Relaxed structures: Ba2IrO4

Biaxial strain was applied to Ba2IrO4 in the (001) plane. Positive strain is tensile. The atoms and the rest of the lattice relaxed, so that the only stress is the imposed one.

Ba2IrO4 (I4/mmm), relaxed in PBEsol (Quantum ESPRESSO):
{"group": "I4/mmm", "cell": {"a": 3.993, "c": 13.261}, "sites": [["Ba", "4e", 0, 0, 0.3546], ["Ir", "2a", 0, 0, 0], ["O", "4c", 0, 0.5, 0], ["O", "4e", 0, 0, 0.1548]]}

Ba2IrO4 (I4/mmm), relaxed in MS-B86bl (VASP):
{"group": "I4/mmm", "cell": {"a": 4.035, "c": 13.431}, "sites": [["Ba", "4e", 0, 0, 0.3555], ["Ir", "2a", 0, 0, 0], ["O", "4c", 0, 0.5, 0], ["O", "4e", 0, 0, 0.1545]]}

Ba2IrO4 (I4/mmm), relaxed in r2SCAN+SOC (our DFT code):
{"group": "I4/mmm", "cell": {"a": 4.02, "c": 13.358}, "sites": [["Ba", "4e", 0, 0, 0.3547], ["Ir", "2a", 0, 0, 0], ["O", "4c", 0, 0.5, 0], ["O", "4e", 0, 0, 0.1542]]}

Ba2IrO4 (I4/mmm), relaxed in HISS+SOC (our DFT code):
{"group": "I4/mmm", "cell": {"a": 3.986, "c": 13.334}, "sites": [["Ba", "4e", 0, 0, 0.3543], ["Ir", "2a", 0, 0, 0], ["O", "4c", 0, 0.5, 0], ["O", "4e", 0, 0, 0.1528]]}

Ba2IrO4 (I4/mmm), -1% biaxial strain in the (001) plane, relaxed in r2SCAN (our DFT code):
{"group": "I4/mmm", "cell": {"a": 3.969, "c": 13.443}, "sites": [["Ba", "4e", 0, 0, 0.3546], ["Ir", "2a", 0, 0, 0], ["O", "4c", 0, 0.5, 0], ["O", "4e", 0, 0, 0.1538]]}

Ba2IrO4 (I4/mmm), -1% biaxial strain in the (001) plane, relaxed in PBEsol (Quantum ESPRESSO):
{"group": "I4/mmm", "cell": {"a": 3.953, "c": 13.342}, "sites": [["Ba", "4e", 0, 0, 0.3543], ["Ir", "2a", 0, 0, 0], ["O", "4c", 0, 0.5, 0], ["O", "4e", 0, 0, 0.1544]]}

Ba2IrO4 (I4/mmm), -1% biaxial strain in the (001) plane, relaxed in LDA (VASP):
{"group": "I4/mmm", "cell": {"a": 3.922, "c": 13.145}, "sites": [["Ba", "4e", 0, 0, 0.3539], ["Ir", "2a", 0, 0, 0], ["O", "4c", 0, 0.5, 0], ["O", "4e", 0, 0, 0.1559]]}

Ba2IrO4 (I4/mmm), -1% biaxial strain in the (001) plane, relaxed in MS-B86bl (VASP):
{"group": "I4/mmm", "cell": {"a": 3.995, "c": 13.523}, "sites": [["Ba", "4e", 0, 0, 0.3554], ["Ir", "2a", 0, 0, 0], ["O", "4c", 0, 0.5, 0], ["O", "4e", 0, 0, 0.154]]}

Ba2IrO4 (I4/mmm), -1% biaxial strain in the (001) plane, relaxed in r2SCAN+SOC (our DFT code):
{"group": "I4/mmm", "cell": {"a": 3.979, "c": 13.443}, "sites": [["Ba", "4e", 0, 0, 0.3544], ["Ir", "2a", 0, 0, 0], ["O", "4c", 0, 0.5, 0], ["O", "4e", 0, 0, 0.1539]]}

Ba2IrO4 (I4/mmm), -1% biaxial strain in the (001) plane, relaxed in HSE06 (our DFT code):
{"group": "I4/mmm", "cell": {"a": 3.949, "c": 13.421}, "sites": [["Ba", "4e", 0, 0, 0.355], ["Ir", "2a", 0, 0, 0], ["O", "4c", 0, 0.5, 0], ["O", "4e", 0, 0, 0.153]]}

Ba2IrO4 (I4/mmm), -1% biaxial strain in the (001) plane, relaxed in HISS+SOC (our DFT code):
{"group": "I4/mmm", "cell": {"a": 3.946, "c": 13.423}, "sites": [["Ba", "4e", 0, 0, 0.354], ["Ir", "2a", 0, 0, 0], ["O", "4c", 0, 0.5, 0], ["O", "4e", 0, 0, 0.1524]]}

Ba2IrO4 (I4/mmm), +1% biaxial strain in the (001) plane, relaxed in r2SCAN (our DFT code):
{"group": "I4/mmm", "cell": {"a": 4.049, "c": 13.278}, "sites": [["Ba", "4e", 0, 0, 0.3551], ["Ir", "2a", 0, 0, 0], ["O", "4c", 0, 0.5, 0], ["O", "4e", 0, 0, 0.1546]]}

Ba2IrO4 (I4/mmm), +1% biaxial strain in the (001) plane, relaxed in PBEsol (Quantum ESPRESSO):
{"group": "I4/mmm", "cell": {"a": 4.033, "c": 13.181}, "sites": [["Ba", "4e", 0, 0, 0.355], ["Ir", "2a", 0, 0, 0], ["O", "4c", 0, 0.5, 0], ["O", "4e", 0, 0, 0.1552]]}

Ba2IrO4 (I4/mmm), +1% biaxial strain in the (001) plane, relaxed in LDA (VASP):
{"group": "I4/mmm", "cell": {"a": 4.001, "c": 12.992}, "sites": [["Ba", "4e", 0, 0, 0.3546], ["Ir", "2a", 0, 0, 0], ["O", "4c", 0, 0.5, 0], ["O", "4e", 0, 0, 0.1567]]}

Ba2IrO4 (I4/mmm), +1% biaxial strain in the (001) plane, relaxed in MS-B86bl (VASP):
{"group": "I4/mmm", "cell": {"a": 4.076, "c": 13.344}, "sites": [["Ba", "4e", 0, 0, 0.3558], ["Ir", "2a", 0, 0, 0], ["O", "4c", 0, 0.5, 0], ["O", "4e", 0, 0, 0.1549]]}

Ba2IrO4 (I4/mmm), +1% biaxial strain in the (001) plane, relaxed in r2SCAN+SOC (our DFT code):
{"group": "I4/mmm", "cell": {"a": 4.06, "c": 13.274}, "sites": [["Ba", "4e", 0, 0, 0.3551], ["Ir", "2a", 0, 0, 0], ["O", "4c", 0, 0.5, 0], ["O", "4e", 0, 0, 0.1545]]}

Ba2IrO4 (I4/mmm), +1% biaxial strain in the (001) plane, relaxed in HSE06 (our DFT code):
{"group": "I4/mmm", "cell": {"a": 4.028, "c": 13.248}, "sites": [["Ba", "4e", 0, 0, 0.3556], ["Ir", "2a", 0, 0, 0], ["O", "4c", 0, 0.5, 0], ["O", "4e", 0, 0, 0.1538]]}

Ba2IrO4 (I4/mmm), +1% biaxial strain in the (001) plane, relaxed in HISS+SOC (our DFT code):
{"group": "I4/mmm", "cell": {"a": 4.026, "c": 13.243}, "sites": [["Ba", "4e", 0, 0, 0.3546], ["Ir", "2a", 0, 0, 0], ["O", "4c", 0, 0.5, 0], ["O", "4e", 0, 0, 0.1532]]}

Ba2IrO4 (I4/mmm), +2% biaxial strain in the (001) plane, relaxed in r2SCAN (our DFT code):
{"group": "I4/mmm", "cell": {"a": 4.09, "c": 13.198}, "sites": [["Ba", "4e", 0, 0, 0.3555], ["Ir", "2a", 0, 0, 0], ["O", "4c", 0, 0.5, 0], ["O", "4e", 0, 0, 0.155]]}

Ba2IrO4 (I4/mmm), +2% biaxial strain in the (001) plane, relaxed in PBEsol (Quantum ESPRESSO):
{"group": "I4/mmm", "cell": {"a": 4.073, "c": 13.103}, "sites": [["Ba", "4e", 0, 0, 0.3554], ["Ir", "2a", 0, 0, 0], ["O", "4c", 0, 0.5, 0], ["O", "4e", 0, 0, 0.1555]]}

Ba2IrO4 (I4/mmm), +2% biaxial strain in the (001) plane, relaxed in LDA (VASP):
{"group": "I4/mmm", "cell": {"a": 4.041, "c": 12.917}, "sites": [["Ba", "4e", 0, 0, 0.3551], ["Ir", "2a", 0, 0, 0], ["O", "4c", 0, 0.5, 0], ["O", "4e", 0, 0, 0.157]]}

Ba2IrO4 (I4/mmm), +2% biaxial strain in the (001) plane, relaxed in MS-B86bl (VASP):
{"group": "I4/mmm", "cell": {"a": 4.116, "c": 13.257}, "sites": [["Ba", "4e", 0, 0, 0.3562], ["Ir", "2a", 0, 0, 0], ["O", "4c", 0, 0.5, 0], ["O", "4e", 0, 0, 0.1553]]}

Ba2IrO4 (I4/mmm), +2% biaxial strain in the (001) plane, relaxed in r2SCAN+SOC (our DFT code):
{"group": "I4/mmm", "cell": {"a": 4.1, "c": 13.193}, "sites": [["Ba", "4e", 0, 0, 0.3555], ["Ir", "2a", 0, 0, 0], ["O", "4c", 0, 0.5, 0], ["O", "4e", 0, 0, 0.1548]]}

Ba2IrO4 (I4/mmm), +2% biaxial strain in the (001) plane, relaxed in HSE06 (our DFT code):
{"group": "I4/mmm", "cell": {"a": 4.068, "c": 13.166}, "sites": [["Ba", "4e", 0, 0, 0.356], ["Ir", "2a", 0, 0, 0], ["O", "4c", 0, 0.5, 0], ["O", "4e", 0, 0, 0.154]]}

Ba2IrO4 (I4/mmm), +2% biaxial strain in the (001) plane, relaxed in HISS+SOC (our DFT code):
{"group": "I4/mmm", "cell": {"a": 4.065, "c": 13.156}, "sites": [["Ba", "4e", 0, 0, 0.3551], ["Ir", "2a", 0, 0, 0], ["O", "4c", 0, 0.5, 0], ["O", "4e", 0, 0, 0.1535]]}

Ba2IrO4 (I4/mmm), +2% biaxial strain in the (001) plane, other dimensions held, relaxed in r2SCAN (our DFT code):
{"group": "I4/mmm", "cell": {"a": 4.09, "c": 13.359}, "sites": [["Ba", "4e", 0, 0, 0.356], ["Ir", "2a", 0, 0, 0], ["O", "4c", 0, 0.5, 0], ["O", "4e", 0, 0, 0.1538]]}

Ba2IrO4 (I4/mmm), +2% biaxial strain in the (001) plane, other dimensions held, relaxed in PBEsol (Quantum ESPRESSO):
{"group": "I4/mmm", "cell": {"a": 4.073, "c": 13.261}, "sites": [["Ba", "4e", 0, 0, 0.3557], ["Ir", "2a", 0, 0, 0], ["O", "4c", 0, 0.5, 0], ["O", "4e", 0, 0, 0.1544]]}

Ba2IrO4 (I4/mmm), +2% biaxial strain in the (001) plane, other dimensions held, relaxed in LDA (VASP):
{"group": "I4/mmm", "cell": {"a": 4.041, "c": 13.068}, "sites": [["Ba", "4e", 0, 0, 0.3553], ["Ir", "2a", 0, 0, 0], ["O", "4c", 0, 0.5, 0], ["O", "4e", 0, 0, 0.156]]}

Ba2IrO4 (I4/mmm), +2% biaxial strain in the (001) plane, other dimensions held, relaxed in MS-B86bl (VASP):
{"group": "I4/mmm", "cell": {"a": 4.116, "c": 13.433}, "sites": [["Ba", "4e", 0, 0, 0.3568], ["Ir", "2a", 0, 0, 0], ["O", "4c", 0, 0.5, 0], ["O", "4e", 0, 0, 0.154]]}

Ba2IrO4 (I4/mmm), +2% biaxial strain in the (001) plane, other dimensions held, relaxed in r2SCAN+SOC (our DFT code):
{"group": "I4/mmm", "cell": {"a": 4.1, "c": 13.358}, "sites": [["Ba", "4e", 0, 0, 0.3559], ["Ir", "2a", 0, 0, 0], ["O", "4c", 0, 0.5, 0], ["O", "4e", 0, 0, 0.1537]]}

Ba2IrO4 (I4/mmm), +2% biaxial strain in the (001) plane, other dimensions held, relaxed in HSE06 (our DFT code):
{"group": "I4/mmm", "cell": {"a": 4.068, "c": 13.33}, "sites": [["Ba", "4e", 0, 0, 0.3565], ["Ir", "2a", 0, 0, 0], ["O", "4c", 0, 0.5, 0], ["O", "4e", 0, 0, 0.1528]]}

Ba2IrO4 (I4/mmm), +2% biaxial strain in the (001) plane, other dimensions held, relaxed in HISS+SOC (our DFT code):
{"group": "I4/mmm", "cell": {"a": 4.065, "c": 13.332}, "sites": [["Ba", "4e", 0, 0, 0.3556], ["Ir", "2a", 0, 0, 0], ["O", "4c", 0, 0.5, 0], ["O", "4e", 0, 0, 0.1522]]}
